Relaxed structures: ScBiS2

A uniaxial stress strained ScBiS2 along [010]. Positive strain is tensile. Indices refer to the conventional cell of the ordered crystal (C2/c). On the hexagonal axes of the simpler crystal in which Sc and Bi aren't told apart, [010] is of the type <11-20>. The atoms and the rest of the lattice relaxed, so that the only stress is the imposed one.

ScBiS2 (C2/c), relaxed in LDA (CP2K):
{"group": "C2/c", "cell": {"a": 16.744, "b": 3.595, "c": 6.239, "beta": 97.09}, "sites": [["Bi", "4e", 0, 0.1948, 0.25], ["S", "8f", 0.1649, 0.2476, 0.3049], ["Sc", "4c", 0.25, 0.25, 0]]}

ScBiS2 (C2/c), -0.8% uniaxial strain along [010], relaxed in PBEsol (our DFT code):
{"group": "C2/c", "cell": {"a": 16.854, "b": 3.607, "c": 6.317, "beta": 97.22}, "sites": [["Bi", "4e", 0, 0.1943, 0.25], ["S", "8f", 0.1644, 0.2476, 0.3034], ["Sc", "4c", 0.25, 0.25, 0]]}

ScBiS2 (C2/c), -0.8% uniaxial strain along [010], relaxed in r2SCAN (our DFT code):
{"group": "C2/c", "cell": {"a": 16.953, "b": 3.655, "c": 6.417, "beta": 97.27}, "sites": [["Bi", "4e", 0, 0.1846, 0.25], ["S", "8f", 0.1651, 0.2467, 0.3036], ["Sc", "4c", 0.25, 0.25, 0]]}

ScBiS2 (C2/c), -0.8% uniaxial strain along [010], relaxed in HSE06 (our DFT code):
{"group": "C2/c", "cell": {"a": 16.922, "b": 3.656, "c": 6.388, "beta": 97.32}, "sites": [["Bi", "4e", 0, 0.1864, 0.25], ["S", "8f", 0.165, 0.2464, 0.3037], ["Sc", "4c", 0.25, 0.25, 0]]}

ScBiS2 (C2/c), -1.6% uniaxial strain along [010], relaxed in PBEsol (our DFT code):
{"group": "C2/c", "cell": {"a": 16.866, "b": 3.578, "c": 6.339, "beta": 97.31}, "sites": [["Bi", "4e", 0, 0.1909, 0.75], ["S", "8f", 0.1643, 0.2475, 0.8019], ["Sc", "4d", 0.25, 0.25, 0.5]]}

ScBiS2 (C2/c), -1.6% uniaxial strain along [010], relaxed in r2SCAN (our DFT code):
{"group": "C2/c", "cell": {"a": 16.966, "b": 3.626, "c": 6.439, "beta": 97.37}, "sites": [["Bi", "4e", 0, 0.1813, 0.25], ["S", "8f", 0.1649, 0.2466, 0.3022], ["Sc", "4c", 0.25, 0.25, 0]]}

ScBiS2 (C2/c), -1.6% uniaxial strain along [010], relaxed in HSE06 (our DFT code):
{"group": "C2/c", "cell": {"a": 16.939, "b": 3.627, "c": 6.404, "beta": 97.41}, "sites": [["Bi", "4e", 0, 0.186, 0.25], ["S", "8f", 0.1648, 0.2464, 0.3024], ["Sc", "4c", 0.25, 0.25, 0]]}

ScBiS2 (C2/c), -2.4% uniaxial strain along [010], relaxed in PBEsol (our DFT code):
{"group": "C2/c", "cell": {"a": 16.883, "b": 3.549, "c": 6.36, "beta": 97.47}, "sites": [["Bi", "4e", 0, 0.1882, 0.25], ["S", "8f", 0.1641, 0.2474, 0.3001], ["Sc", "4c", 0.25, 0.25, 0]]}

ScBiS2 (C2/c), -2.4% uniaxial strain along [010], relaxed in r2SCAN (our DFT code):
{"group": "C2/c", "cell": {"a": 16.972, "b": 3.596, "c": 6.469, "beta": 97.49}, "sites": [["Bi", "4e", 0, 0.1728, 0.25], ["S", "8f", 0.1648, 0.2463, 0.3006], ["Sc", "4c", 0.25, 0.25, 0]]}

ScBiS2 (C2/c), -2.4% uniaxial strain along [010], relaxed in HSE06 (our DFT code):
{"group": "C2/c", "cell": {"a": 16.954, "b": 3.597, "c": 6.419, "beta": 97.49}, "sites": [["Bi", "4e", 0, 0.1851, 0.25], ["S", "8f", 0.1646, 0.2465, 0.3011], ["Sc", "4c", 0.25, 0.25, 0]]}

ScBiS2 (C2/c), -2.4% uniaxial strain along [010], relaxed in LDA (CP2K):
{"group": "C2/c", "cell": {"a": 16.791, "b": 3.509, "c": 6.3, "beta": 97.43}, "sites": [["Bi", "4e", 0, 0.1872, 0.25], ["S", "8f", 0.1644, 0.2474, 0.2999], ["Sc", "4c", 0.25, 0.25, 0]]}

ScBiS2 (C2/c), -2.4% uniaxial strain along [010], other dimensions held, relaxed in PBEsol (our DFT code):
{"group": "C2/c", "cell": {"a": 16.841, "b": 3.549, "c": 6.294, "beta": 97.12}, "sites": [["Bi", "4e", 0, 0.1917, 0.25], ["S", "8f", 0.1638, 0.2477, 0.3021], ["Sc", "4c", 0.25, 0.25, 0]]}

ScBiS2 (C2/c), -2.4% uniaxial strain along [010], other dimensions held, relaxed in r2SCAN (our DFT code):
{"group": "C2/c", "cell": {"a": 16.941, "b": 3.596, "c": 6.394, "beta": 97.18}, "sites": [["Bi", "4e", 0, 0.1825, 0.25], ["S", "8f", 0.1644, 0.2469, 0.3024], ["Sc", "4c", 0.25, 0.25, 0]]}

ScBiS2 (C2/c), -2.4% uniaxial strain along [010], other dimensions held, relaxed in HSE06 (our DFT code):
{"group": "C2/c", "cell": {"a": 16.905, "b": 3.597, "c": 6.372, "beta": 97.24}, "sites": [["Bi", "4e", 0, 0.186, 0.25], ["S", "8f", 0.1644, 0.2467, 0.3024], ["Sc", "4c", 0.25, 0.25, 0]]}
